Relaxed structures: Cu2Sb2Se5

One point defect at a time was put into a sheet of Cu2Sb2Se5: Se-on-Cu antisite; Se vacancy (next to 2 Cu); Sb vacancy. The perfect cell has 36 atoms. Its lattice was held, and the atoms relaxed.

A sheet of Cu2Sb2Se5, relaxed in r2SCAN:
36
Lattice="-6.4729 7.9341 0 -6.4729 -7.9341 0 0 0 19.052" pbc="T T F"
Se -6.466 -5.951 6.503
Se -6.466 -1.984 6.503
Se -6.466 1.984 6.503
Se -6.466 5.951 6.503
Se -9.633 -3.967 6.81
Se -9.633 0 6.81
Se -3.16 0 6.81
Se -9.633 3.967 6.81
Cu -5.475 -3.967 7.302
Cu -11.948 0 7.302
Cu -5.475 0 7.302
Cu -5.475 3.967 7.302
Sb -8.432 -1.984 8.199
Sb -1.959 -1.984 8.199
Sb -8.432 1.984 8.199
Sb -1.959 1.984 8.199
Se -6.473 -3.967 9.526
Se -6.473 0 9.526
Se 0 0 9.526
Se -6.473 3.967 9.526
Sb -10.987 -1.984 10.853
Sb -4.514 -1.984 10.853
Sb -10.987 1.984 10.853
Sb -4.514 1.984 10.853
Cu -7.47 -3.967 11.75
Cu -7.47 0 11.75
Cu -0.998 0 11.75
Cu -7.47 3.967 11.75
Se -3.313 -3.967 12.242
Se -9.786 0 12.242
Se -3.313 0 12.242
Se -3.313 3.967 12.242
Se -6.479 -5.951 12.549
Se -6.479 -1.984 12.549
Se -6.479 1.984 12.549
Se -6.479 5.951 12.549

A sheet of Cu2Sb2Se5, relaxed in PBEsol:
36
Lattice="-6.4221 7.8327 0 -6.4221 -7.8327 0 0 0 19.052" pbc="T T F"
Se -6.456 -5.875 6.538
Se -6.456 -1.958 6.538
Se -6.456 1.958 6.538
Se -6.456 5.875 6.538
Se -9.566 -3.916 6.877
Se -9.566 0 6.877
Se -3.144 0 6.877
Se -9.566 3.916 6.877
Cu -5.44 -3.916 7.309
Cu -11.862 0 7.309
Cu -5.44 0 7.309
Cu -5.44 3.916 7.309
Sb -8.379 -1.958 8.299
Sb -1.957 -1.958 8.299
Sb -8.379 1.958 8.299
Sb -1.957 1.958 8.299
Se -6.422 -3.916 9.526
Se -6.422 0 9.526
Se 0 0 9.526
Se -6.422 3.916 9.526
Sb -10.887 -1.958 10.753
Sb -4.465 -1.958 10.753
Sb -10.887 1.958 10.753
Sb -4.465 1.958 10.753
Cu -7.404 -3.916 11.743
Cu -7.404 0 11.743
Cu -0.982 0 11.743
Cu -7.404 3.916 11.743
Se -3.278 -3.916 12.175
Se -9.7 0 12.175
Se -3.278 0 12.175
Se -3.278 3.916 12.175
Se -6.389 -5.875 12.514
Se -6.389 -1.958 12.514
Se -6.389 1.958 12.514
Se -6.389 5.875 12.514

A neutral Se-on-Cu antisite in a sheet of Cu2Sb2Se5, 36-atom cell, relaxed in r2SCAN:
36
Lattice="-6.4729 7.9341 0 -6.4729 -7.9341 0 0 0 19.052" pbc="T T F"
Se -9.632 0 5.921
Se -6.468 -5.954 6.445
Se -6.385 -1.998 6.393
Se -6.385 1.998 6.393
Se -6.468 5.954 6.445
Se -9.558 -4.046 6.714
Se -9.558 4.046 6.714
Se -3.135 0 6.817
Cu -5.4 -4.012 7.245
Se -11.564 0 7.168
Cu -5.4 4.012 7.245
Cu -5.488 0 7.277
Sb -8.357 -2.134 8.029
Sb -8.357 2.134 8.029
Sb -1.955 -1.876 8.324
Sb -1.955 1.876 8.324
Se -6.717 -3.835 9.412
Se -6.717 3.835 9.412
Se -6.221 0 9.612
Se -0.406 0 9.632
Sb -4.516 -1.926 10.871
Sb -4.516 1.926 10.871
Sb -10.996 -1.98 11.17
Sb -10.996 1.98 11.17
Cu -7.492 -4.003 11.74
Cu -7.492 4.003 11.74
Cu -7.451 0 11.753
Cu -1.097 0 11.915
Se -3.305 -3.981 12.39
Se -9.733 0 12.448
Se -3.418 0 12.373
Se -3.305 3.981 12.39
Se -6.511 -2.009 12.527
Se -6.511 2.009 12.527
Se -6.546 -5.937 12.75
Se -6.546 5.937 12.75

A neutral Se-on-Cu antisite in a sheet of Cu2Sb2Se5, 36-atom cell, relaxed in PBEsol:
36
Lattice="-6.4221 7.8327 0 -6.4221 -7.8327 0 0 0 19.052" pbc="T T F"
Se -9.301 0 6.272
Se -6.349 -1.979 6.446
Se -6.349 1.979 6.446
Se -6.348 -5.868 6.572
Se -6.348 5.868 6.572
Se -9.439 -4.014 6.802
Se -9.439 4.014 6.802
Se -3.062 0 6.953
Cu -5.311 -3.912 7.318
Cu -5.394 0 7.257
Cu -5.311 3.912 7.318
Se -11.521 0 7.431
Sb -8.306 -1.99 8.141
Sb -8.306 1.99 8.141
Sb -1.933 -1.924 8.435
Sb -1.933 1.924 8.435
Se -6.51 -3.773 9.471
Se -6.381 0 9.484
Se -6.51 3.773 9.471
Se -0.289 0 9.741
Sb -4.499 -1.909 10.761
Sb -4.499 1.909 10.761
Sb -11.019 -1.947 10.861
Sb -11.019 1.947 10.861
Cu -7.477 -3.946 11.705
Cu -7.469 0 11.666
Cu -7.477 3.946 11.705
Cu -1.145 0 11.998
Se -3.345 -3.918 12.178
Se -9.757 0 12.198
Se -3.345 3.918 12.178
Se -3.446 0 12.347
Se -6.491 -1.956 12.451
Se -6.491 1.956 12.451
Se -6.477 -5.849 12.652
Se -6.477 5.849 12.652

A neutral Se vacancy (next to 2 Cu) in a sheet of Cu2Sb2Se5, 36-atom cell, relaxed in r2SCAN:
35
Lattice="-6.4729 7.9341 0 -6.4729 -7.9341 0 0 0 19.052" pbc="T T F"
Se -6.316 -5.977 6.602
Se -6.361 -2.008 6.556
Se -6.361 2.008 6.556
Se -6.316 5.977 6.602
Se -9.398 0 6.677
Se -3.089 0 6.666
Se -9.523 -4.036 6.829
Se -9.523 4.036 6.829
Cu -11.678 0 7.029
Cu -5.392 0 7.278
Cu -5.35 -3.963 7.378
Cu -5.35 3.963 7.378
Sb -1.921 -1.924 8.138
Sb -1.921 1.924 8.138
Sb -8.341 -1.967 8.228
Sb -8.341 1.967 8.228
Se -6.473 -3.921 9.526
Se -6.473 0 9.526
Se -6.473 3.921 9.526
Sb -4.605 -1.967 10.824
Sb -4.605 1.967 10.824
Sb -11.025 -1.924 10.914
Sb -11.025 1.924 10.914
Cu -7.596 -3.963 11.674
Cu -7.596 3.963 11.674
Cu -7.554 0 11.774
Cu -1.268 0 12.023
Se -3.423 -4.036 12.222
Se -3.423 4.036 12.222
Se -9.857 0 12.386
Se -3.548 0 12.375
Se -6.63 -5.977 12.45
Se -6.585 -2.008 12.496
Se -6.585 2.008 12.496
Se -6.63 5.977 12.45

A neutral Se vacancy (next to 2 Cu) in a sheet of Cu2Sb2Se5, 36-atom cell, relaxed in PBEsol:
35
Lattice="-6.4221 7.8327 0 -6.4221 -7.8327 0 0 0 19.052" pbc="T T F"
Se -6.36 -1.976 6.593
Se -6.36 1.976 6.593
Se -6.301 -5.917 6.726
Se -6.301 5.917 6.726
Se -9.355 0 6.777
Se -3.065 0 6.808
Se -9.453 -4 6.932
Se -9.453 4 6.932
Cu -11.602 0 7.226
Cu -5.357 0 7.303
Cu -5.315 -3.897 7.388
Cu -5.315 3.897 7.388
Sb -8.302 -1.943 8.331
Sb -1.924 -1.899 8.326
Sb -8.302 1.943 8.331
Sb -1.924 1.899 8.326
Se -6.422 -3.884 9.526
Se -6.422 0 9.526
Se -6.422 3.884 9.526
Sb -10.92 -1.899 10.726
Sb -4.542 -1.943 10.721
Sb -10.92 1.899 10.726
Sb -4.542 1.943 10.721
Cu -7.529 -3.897 11.664
Cu -7.487 0 11.748
Cu -7.529 3.897 11.664
Cu -1.242 0 11.826
Se -3.391 -4 12.12
Se -3.391 4 12.12
Se -9.779 0 12.244
Se -6.544 -5.917 12.326
Se -3.489 0 12.275
Se -6.544 5.917 12.326
Se -6.484 -1.976 12.458
Se -6.484 1.976 12.458

A neutral Sb vacancy in a sheet of Cu2Sb2Se5, 36-atom cell, relaxed in r2SCAN:
35
Lattice="-6.4729 7.9341 0 -6.4729 -7.9341 0 0 0 19.052" pbc="T T F"
Se -6.535 -5.951 6.426
Se -6.372 -1.774 6.382
Se -6.372 5.741 6.382
Se -9.759 0.067 6.537
Se -9.759 3.9 6.537
Se -9.581 -3.931 6.898
Se -3.108 -0.036 6.898
Cu -5.591 -3.887 7.063
Cu -12.063 -0.08 7.063
Se -8.878 1.984 7.753
Cu -5.207 -0.316 7.85
Cu -5.207 4.283 7.85
Sb -1.884 -2.058 8.003
Sb -8.357 -1.909 8.003
Sb -1.758 1.984 8.379
Se -6.696 0.699 9.296
Se -6.696 3.268 9.296
Se -6.416 -3.964 9.416
Se -12.889 -0.003 9.416
Sb -11.004 1.984 10.671
Sb -10.771 -2.041 10.887
Sb -4.298 -1.926 10.887
Sb -4.359 1.984 11.284
Cu -7.289 0.153 11.574
Cu -7.289 3.815 11.574
Cu -7.346 -3.931 11.683
Cu -0.873 -0.036 11.683
Se -9.648 0.034 12.057
Se -9.648 3.933 12.057
Se -6.408 -1.876 12.349
Se -6.408 5.844 12.349
Se -6.401 -5.951 12.455
Se -9.597 -3.868 12.461
Se -3.124 -0.099 12.461
Se -6.396 1.984 12.838

A neutral Sb vacancy in a sheet of Cu2Sb2Se5, 36-atom cell, relaxed in PBEsol:
35
Lattice="-6.4221 7.8327 0 -6.4221 -7.8327 0 0 0 19.052" pbc="T T F"
Se -6.523 -5.875 6.455
Se -6.23 -1.706 6.476
Se -6.23 5.623 6.476
Se -9.648 0.044 6.676
Se -9.648 3.873 6.676
Se -9.501 -3.869 7.04
Se -3.078 -0.048 7.04
Cu -5.536 -3.852 7.061
Cu -11.958 -0.065 7.061
Se -8.776 1.958 7.924
Sb -1.77 -2.061 8.137
Sb -8.192 -1.855 8.137
Cu -5.044 -0.504 8.174
Cu -5.044 4.42 8.174
Sb -1.795 1.958 8.44
Se -6.691 0.616 9.329
Se -6.691 3.3 9.329
Se -6.309 -3.897 9.407
Se -12.731 -0.02 9.407
Sb -10.78 -2.041 10.597
Sb -4.358 -1.876 10.597
Sb -10.9 1.958 10.564
Sb -4.396 1.958 11.124
Cu -7.316 -3.885 11.625
Cu -0.894 -0.032 11.625
Cu -7.312 0.152 11.572
Cu -7.312 3.764 11.572
Se -3.214 -3.9 11.919
Se -9.637 -0.017 11.919
Se -9.572 -3.802 12.252
Se -6.342 -1.849 12.253
Se -3.15 -0.114 12.252
Se -6.342 5.765 12.253
Se -6.349 -5.875 12.377
Se -6.376 1.958 12.798
